Relaxed structures: Cd3SSeTe

Films of Cd3SSeTe with (11-20) faces were cut to different thicknesses. Each has the bulk's composition, and bare surfaces. Indices refer to the conventional cell of the ordered crystal (P3m1). The in-plane lattice was held at the bulk's, and all atoms relaxed.

The (11-20) surface of Cd3SSeTe (P3m1), 4.4 Å film, relaxed in PBE (VASP):
12
Lattice="10.8531 0 0 0 7.6498 0 0 0 15.2083" pbc="T T F"
Te 4.412 6.149 6.035
Se 0.73 1.164 6.329
S 8.017 3.593 6.534
Cd 1.888 6.603 7.192
Cd 9.157 1.484 7.285
Cd 5.642 3.957 7.291
Cd 5.642 0.132 7.917
Cd 9.157 5.309 7.923
Cd 1.888 2.778 8.017
S 8.017 7.418 8.674
Se 0.73 4.989 8.88
Te 4.412 2.324 9.173

The (11-20) surface of Cd3SSeTe (P3m1), 6.6 Å film, relaxed in PBE (VASP):
18
Lattice="10.8531 0 0 0 7.6498 0 0 0 17.4166" pbc="T T F"
Te 4.575 6.442 6.125
Se 0.761 1.25 6.371
S 8.186 3.735 6.539
Cd 5.728 4.022 6.848
Cd 1.893 6.592 6.917
Cd 9.092 1.45 7.029
Cd 1.517 2.351 8.708
Te 4.399 2.396 8.708
Se 0.765 4.98 8.708
Cd 8.898 4.952 8.708
Cd 5.43 7.377 8.708
S 8.056 7.462 8.708
Cd 9.092 1.45 10.388
Cd 1.893 6.592 10.499
Cd 5.728 4.022 10.569
S 8.186 3.735 10.878
Se 0.761 1.25 11.046
Te 4.575 6.442 11.292

The (11-20) surface of Cd3SSeTe (P3m1), 8.8 Å film, relaxed in PBE (VASP):
24
Lattice="10.8531 0 0 0 7.6498 0 0 0 19.6249" pbc="T T F"
Te 4.525 6.394 5.987
Se 0.763 1.245 6.349
S 8.185 3.731 6.564
Cd 5.736 4.078 6.941
Cd 1.922 6.63 7.038
Cd 9.155 1.501 7.206
Cd 5.53 7.482 8.404
Cd 1.624 2.472 8.533
Cd 8.916 5.032 8.613
Te 4.472 2.44 8.804
Se 0.765 5.031 8.8
S 8.097 7.515 8.818
Se 0.765 1.206 10.825
S 8.097 3.69 10.807
Te 4.472 6.264 10.821
Cd 8.916 1.207 11.012
Cd 1.624 6.297 11.092
Cd 5.53 3.657 11.221
Cd 9.155 5.326 12.419
Cd 1.922 2.805 12.587
Cd 5.736 0.253 12.684
S 8.185 7.556 13.061
Se 0.763 5.07 13.276
Te 4.525 2.569 13.637
